Monoclinic Re4S5Te3 from first principles

This crystal was built from Mo4S5Se3 (Pm; itself made from MoS2 by substitution) by replacing Se by Te, then replacing Mo by Re.

VASP relaxed the cell in PBE+D3(BJ), with PBE PAW potentials (S, Te, Re), a 450 eV cutoff, Gaussian smearing of 0.1 eV. That geometry also served for r2SCAN+rVV10 (VASP).

Computing times, on virtual CPUs of a shared server
Method | k-points | One run
PBE+D3(BJ) (VASP) | 6×10×3 | 2.8 min on 12 CPUs
r2SCAN+rVV10 (VASP) | 6×10×3 | 14 min on 6 CPUs
One run is the wall time to compute the 12-atom cell from scratch, at fixed geometry with those k-points, plus any analysis of its bands, orbitals and charges, which differs between methods.

A machine-learned potential finds that this structure, once disturbed, distorts and gains at least 8 meV per atom. The density of states is a broadened average over interpolated bands, and can be 20% or more from the value at the Fermi level itself. The formation energy's elemental references include the S8 molecule.

The crystal is monoclinic (Pm). Its primitive cell in extended XYZ format, in Å:
12
Lattice="0 5.889 0.1196 -3.1312 0 0 0 0.2925 12.8989" pbc="T T T"
S -1.566 1.153 8.21
S -1.566 1.163 11.557
S 0 2.081 1.342
S 0 3.988 11.225
S -1.566 5.106 1.774
Te 0 2.092 5.135
Te 0 4.038 8.205
Te -1.566 5.108 4.786
Re -1.566 1.368 2.948
Re 0 1.88 9.9
Re 0 3.731 3.03
Re -1.566 5.381 9.998

Property | PBE+D3(BJ) | r2SCAN+rVV10
Formation energy (eV/atom) | −0.234 | n/a
Volume per atom (Å³) | 19.81 | n/a
Density of states within 0.4 eV of E_F (states/eV per atom) | 0.33 | 0.29

It has no band gap in PBE+D3(BJ), and the states at the Fermi level are mainly Re d.